Relaxed structures: Ga2AsSb

One point defect at a time was put into Ga2AsSb: Ga vacancy (next to 1 As and 3 Sb); As vacancy; Sb-on-As antisite. The perfect cell has 36 atoms. Its lattice was held, and the atoms relaxed.

Ga2AsSb (P3m1), relaxed in PBE (GPAW):
{"group": "P3m1", "cell": {"a": 4.227, "c": 6.966}, "sites": [["As", "1a", 0, 0, 0.1252], ["Ga", "1a", 0, 0, 0.4851], ["Ga", "1b", "1/3", "2/3", 0.0134], ["Sb", "1b", "1/3", "2/3", 0.6265]]}

A neutral Ga vacancy (next to 1 As and 3 Sb) in Ga2AsSb (P3m1), 36-atom cell, relaxed in PBE (GPAW):
{"group": "R3m", "cell": {"a": 12.68, "c": 20.899}, "sites": [["As", "3a", 0, 0, 0.0429], ["As", "3a", 0, 0, 0.3739], ["As", "3a", 0, 0, 0.7228], ["As", "18c", 0, 0.3311, 0.7076], ["Ga", "3a", 0, 0, 0.1614], ["Ga", "3a", 0, 0, 0.4932], ["Ga", "9b", 0.2109, 0.1054, 0.6724], ["Ga", "9b", 0.221, 0.1105, 0.0024], ["Ga", "9b", 0.2214, 0.4428, 0.0057], ["Ga", "18c", 0.0085, 0.3397, 0.4945], ["Sb", "9b", 0.1869, 0.0934, 0.873], ["Sb", "9b", 0.2214, 0.4428, 0.8763], ["Sb", "9b", 0.222, 0.111, 0.5421]]}

A neutral As vacancy in Ga2AsSb (P3m1), 36-atom cell, relaxed in PBE (GPAW):
{"group": "R3m", "cell": {"a": 12.68, "c": 20.899}, "sites": [["As", "3a", 0, 0, 0.0452], ["As", "3a", 0, 0, 0.3801], ["As", "18c", 0.0013, 0.3315, 0.0451], ["Ga", "3a", 0, 0, 0.1639], ["Ga", "3a", 0, 0, 0.4999], ["Ga", "3a", 0, 0, 0.7067], ["Ga", "9b", 0.219, 0.1095, 0.0034], ["Ga", "9b", 0.2208, 0.4417, 0.3471], ["Ga", "9b", 0.2222, 0.1111, 0.3427], ["Ga", "18c", 0.0056, 0.3372, 0.4983], ["Sb", "9b", 0.1875, 0.0937, 0.8726], ["Sb", "9b", 0.2217, 0.4433, 0.2159], ["Sb", "9b", 0.2219, 0.4439, 0.8803]]}

A neutral Sb-on-As antisite in Ga2AsSb (P3m1), 36-atom cell, relaxed in PBE (GPAW):
{"group": "R3m", "cell": {"a": 12.68, "c": 20.899}, "sites": [["As", "3a", 0, 0, 0.0413], ["As", "3a", 0, 0, 0.3754], ["As", "18c", 0.0019, 0.3338, 0.0416], ["Ga", "3a", 0, 0, 0.1612], ["Ga", "3a", 0, 0, 0.4958], ["Ga", "3a", 0, 0, 0.8355], ["Ga", "9b", 0.2173, 0.4345, 0.3359], ["Ga", "9b", 0.2217, 0.4434, 0.6716], ["Ga", "9b", 0.2222, 0.1111, 0.3378], ["Ga", "18c", 0.0002, 0.3339, 0.4946], ["Sb", "3a", 0, 0, 0.709], ["Sb", "9b", 0.2209, 0.4419, 0.5434], ["Sb", "9b", 0.2214, 0.4428, 0.2078], ["Sb", "9b", 0.222, 0.111, 0.2087]]}
